Mn3CuAs2 (Pnma)

The starting structure is Materials Project mp-1190198.

VASP relaxed the atoms and the lattice in PBE, with PBE PAW potentials (Mn_pv, Cu, As), a 520 eV cutoff, Gaussian smearing of 0.1 eV and 2×8×4 k-points along the computed cell's own vectors. The spins are collinear and spin–orbit coupling is left out, so no moment has an orbital part. An atom's moment is the part within a sphere round it, so the atoms' moments needn't add up to the cell's. In a test, such moments on V to Ni lay typically 0.2 to 0.4 μB from measured ordered moments. In a test, a search of spin orders like the one below ended with antiparallel spins for three in four known antiferromagnets, and with parallel ones for seven in eight ferromagnets.

Computing times, on virtual CPUs of a shared server
Method | k-points | Work | Runs | Total CPU time
PBE (VASP) | 2×8×4 | 1 cell of 24 atoms, relaxed | 6 | 9.4 h
A total includes any relaxation, mostly from another method's geometry, and further runs for band edges, spin states, other properties or references, whose cells and meshes can differ.

The PBE formation energy is against the pure elements, each relaxed by the same method, and has no fitted corrections. In a test on known compounds, such values lay typically 0.05 eV per atom from measured enthalpies, and over 0.18 in one case of ten. It doesn't show whether the crystal is stable against other compounds.

The crystal is orthorhombic, Pnma (No. 62), with a = 12.624 Å, b = 3.547 Å, c = 7.352 Å. These and the sites are of the conventional cell, and the computed one has 24 atoms.

Element | Site | Position | Spin moment in PBE (μB)
Mn | 4c | 0.3088, 1/4, 0.3204 | 1.93
Mn | 4c | 0.1518, 3/4, 0.2148 | 3.01
Mn | 4c | 0.1020, 1/4, 0.5559 | 2.91
Cu | 4c | 0.0600, 1/4, 0.9447 | 0.01
As | 4c | 0.2534, 1/4, 0.0154 | −0.09
As | 4c | 0.0015, 1/4, 0.2735 | −0.08

Property | Method and value
Net spin moment of the 24-atom cell | PBE gives 31.02 μB
Formation energy | PBE gives −0.057 eV/atom
Volume | PBE gives 13.72 Å³ per atom

In PBE the state given has parallel spins, and no gap or one of under 0.1 eV. Its spins started with sizes of 4 μB on Mn. The crystal was first relaxed from a start with parallel spins, and two other patterns of signs were then tried at that geometry. The first state is the one given. The nearest other had antiparallel spins that cancel, and lay 12 meV per atom of Mn above it. An order that wasn't tried may lie lower. The relaxation kept the symmetry of the atoms and their starting spins. Any distortions of under 0.02 Å were then averaged out.

The measured lattice constant b is 3.817 Å (quoted by Uhlířová et al., 2018; one of 2 reports), while PBE gives 3.547 Å. The measured lattice constant c is 7.319 Å (quoted by Uhlířová et al., 2018; one of 2 reports), while PBE gives 7.352 Å. The measured lattice constant a is 13.067 Å (quoted by Uhlířová et al., 2018; one of 2 reports), while PBE gives 12.624 Å.